Tetragonal TiNb2Ga2 from first principles

The starting structure is a calculated one from the Alexandria database (agm003024542).

r2SCAN: meta-GGA DFT (our DFT code), gave the structure
HSE06: hybrid DFT (our DFT code), at the r2SCAN geometry
PBEsol: plane-wave DFT (our DFT code), relaxed for itself

Computing times, on virtual CPUs of a shared AMD EPYC server
Method | k-points | One run
r2SCAN (our DFT code) | 5×5×10 | 40 s on 1 CPU
r2SCAN (VASP) | 5×5×10 | not given
PBEsol (our DFT code) | 5×5×10 | 38 s on 1 CPU
r2SCAN+SOC (our DFT code) | 5×5×10 | 66 s on 2 CPUs
mBEEF (VASP) | 5×5×10 | not given
HSE06 (our DFT code) | 5×5×10 | 56 s on 8 CPUs
One run is the wall time to compute the 10-atom cell from scratch, at fixed geometry with those k-points, plus any analysis of its bands, orbitals and charges, which differs between methods.

HSE06 tends to make a metal's bands too wide and its moments too large, so a GGA is often nearer to measurement. The density of states is a broadened average over interpolated bands, and can be 20% or more from the value at the Fermi level itself.

The crystal is tetragonal (P4/mbm). Its primitive cell in JSON:
{"lattice_angstrom": [[6.8711, 0.0, 0.0], [0.0, 6.8711, 0.0], [0.0, 0.0, 3.514]], "species": ["Ti", "Ti", "Ga", "Ga", "Ga", "Ga", "Nb", "Nb", "Nb", "Nb"], "fractional": [[0.0, 0.0, 0.0], [0.5, 0.5, 0.0], [0.3726, 0.8726, 0.0], [0.6274, 0.1274, 0.0], [0.1274, 0.3726, 0.0], [0.8726, 0.6274, 0.0], [0.1737, 0.6737, 0.5], [0.8263, 0.3263, 0.5], [0.3263, 0.1737, 0.5], [0.6737, 0.8263, 0.5]]}

At 0 K, PBEsol finds no imaginary vibration at the zone centre.

Formation energy (eV/atom): r2SCAN gives −0.450, PBEsol gives −0.414
Volume per atom (Å³): r2SCAN gives 16.59, PBEsol gives 16.25
Bulk modulus (GPa): PBEsol gives 165
Density of states at E_F (states/eV per atom): r2SCAN gives 0.75, HSE06 gives 0.52, PBEsol gives 0.79
Shear modulus (GPa): PBEsol gives 105
Debye temperature from elasticity (K): PBEsol gives 483

It has no band gap in r2SCAN, and the states at the Fermi level are mainly Nb d and Ti d. It has none in HSE06 either.